Relaxed structures: In3GaSe4

A uniaxial stress strained In3GaSe4 along [11-20]. Positive strain is tensile. The atoms and the rest of the lattice relaxed, so that the only stress is the imposed one.

In3GaSe4 (P3m1), -0.8% uniaxial strain along [11-20], relaxed in r2SCAN+D3(BJ) (VASP):
{"group": "Cm", "cell": {"a": 6.859, "b": 3.92, "c": 16.755, "beta": 90.0}, "sites": [["Ga", "2a", 0.1677, 0.5, 0.9174], ["In", "2a", 0.167, 0.5, 0.0734], ["In", "2a", 0.498, 0.5, 0.5842], ["In", "2a", 0.4983, 0.5, 0.4181], ["Se", "2a", 0.166, 0.5, 0.6625], ["Se", "2a", 0.1663, 0.5, 0.34], ["Se", "2a", 0.335, 0, 0.8529], ["Se", "2a", 0.3351, 0, 0.1515]]}

In3GaSe4 (P3m1), -0.8% uniaxial strain along [11-20], relaxed in rev-vdW-DF2 (VASP):
{"group": "Cm", "cell": {"a": 6.92, "b": 3.955, "c": 16.656, "beta": 90.01}, "sites": [["Ga", "2a", 0.1673, 0.5, 0.9164], ["In", "2a", 0.1668, 0.5, 0.0747], ["In", "2a", 0.4984, 0.5, 0.5851], ["In", "2a", 0.4984, 0.5, 0.417], ["Se", "2a", 0.1664, 0.5, 0.3371], ["Se", "2a", 0.1664, 0.5, 0.6652], ["Se", "2a", 0.3347, 0, 0.8499], ["Se", "2a", 0.3349, 0, 0.1546]]}

In3GaSe4 (P3m1), -1.6% uniaxial strain along [11-20], relaxed in r2SCAN+D3(BJ) (VASP):
{"group": "Cm", "cell": {"a": 6.875, "b": 3.888, "c": 16.784, "beta": 90.0}, "sites": [["Ga", "2a", 0.1693, 0.5, 0.0825], ["In", "2a", 0.1683, 0.5, 0.9268], ["In", "2a", 0.4954, 0.5, 0.416], ["In", "2a", 0.4956, 0.5, 0.5817], ["Se", "2a", 0.1648, 0.5, 0.3374], ["Se", "2a", 0.1649, 0.5, 0.6601], ["Se", "2a", 0.3373, 0, 0.1472], ["Se", "2a", 0.3377, 0, 0.8484]]}

In3GaSe4 (P3m1), -1.6% uniaxial strain along [11-20], relaxed in rev-vdW-DF2 (VASP):
{"group": "Cm", "cell": {"a": 6.935, "b": 3.923, "c": 16.686, "beta": 90.0}, "sites": [["Ga", "2a", 0.1692, 0.5, 0.9165], ["In", "2a", 0.1685, 0.5, 0.0745], ["In", "2a", 0.4954, 0.5, 0.585], ["In", "2a", 0.4955, 0.5, 0.4172], ["Se", "2a", 0.1647, 0.5, 0.6653], ["Se", "2a", 0.1648, 0.5, 0.337], ["Se", "2a", 0.3373, 0, 0.8499], ["Se", "2a", 0.3379, 0, 0.1547]]}

In3GaSe4 (P3m1), -2.4% uniaxial strain along [11-20], relaxed in r2SCAN+D3(BJ) (VASP):
{"group": "Cm", "cell": {"a": 6.89, "b": 3.857, "c": 16.813, "beta": 90.0}, "sites": [["Ga", "2a", 0.1702, 0.5, 0.9176], ["In", "2a", 0.169, 0.5, 0.0731], ["In", "2a", 0.4934, 0.5, 0.5839], ["In", "2a", 0.4935, 0.5, 0.4185], ["Se", "2a", 0.1641, 0.5, 0.6626], ["Se", "2a", 0.1642, 0.5, 0.3399], ["Se", "2a", 0.339, 0, 0.8528], ["Se", "2a", 0.3399, 0, 0.1517]]}

In3GaSe4 (P3m1), -2.4% uniaxial strain along [11-20], relaxed in rev-vdW-DF2 (VASP):
{"group": "Cm", "cell": {"a": 6.95, "b": 3.891, "c": 16.717, "beta": 90.0}, "sites": [["Ga", "2a", 0.1703, 0.5, 0.9167], ["In", "2a", 0.1691, 0.5, 0.0743], ["In", "2a", 0.4932, 0.5, 0.5848], ["In", "2a", 0.4936, 0.5, 0.4174], ["Se", "2a", 0.1638, 0.5, 0.6653], ["Se", "2a", 0.1642, 0.5, 0.337], ["Se", "2a", 0.3391, 0, 0.8499], ["Se", "2a", 0.34, 0, 0.1548]]}

In3GaSe4 (P3m1), -2.4% uniaxial strain along [11-20], other dimensions held, relaxed in r2SCAN+D3(BJ) (VASP):
{"group": "Cm", "cell": {"a": 6.844, "b": 3.857, "c": 16.72, "beta": 90.0}, "sites": [["Ga", "2a", 0.169, 0.5, 0.9172], ["In", "2a", 0.1679, 0.5, 0.0733], ["In", "2a", 0.4951, 0.5, 0.5842], ["In", "2a", 0.4956, 0.5, 0.4182], ["Se", "2a", 0.165, 0.5, 0.6638], ["Se", "2a", 0.1654, 0.5, 0.3389], ["Se", "2a", 0.3374, 0, 0.8518], ["Se", "2a", 0.3379, 0, 0.1526]]}

In3GaSe4 (P3m1), -2.4% uniaxial strain along [11-20], other dimensions held, relaxed in rev-vdW-DF2 (VASP):
{"group": "Cm", "cell": {"a": 6.906, "b": 3.891, "c": 16.62, "beta": 90.0}, "sites": [["Ga", "2a", 0.1693, 0.5, 0.9163], ["In", "2a", 0.1683, 0.5, 0.0745], ["In", "2a", 0.4948, 0.5, 0.5851], ["In", "2a", 0.4951, 0.5, 0.4171], ["Se", "2a", 0.1647, 0.5, 0.6664], ["Se", "2a", 0.1649, 0.5, 0.3359], ["Se", "2a", 0.3378, 0, 0.8489], ["Se", "2a", 0.3384, 0, 0.1557]]}
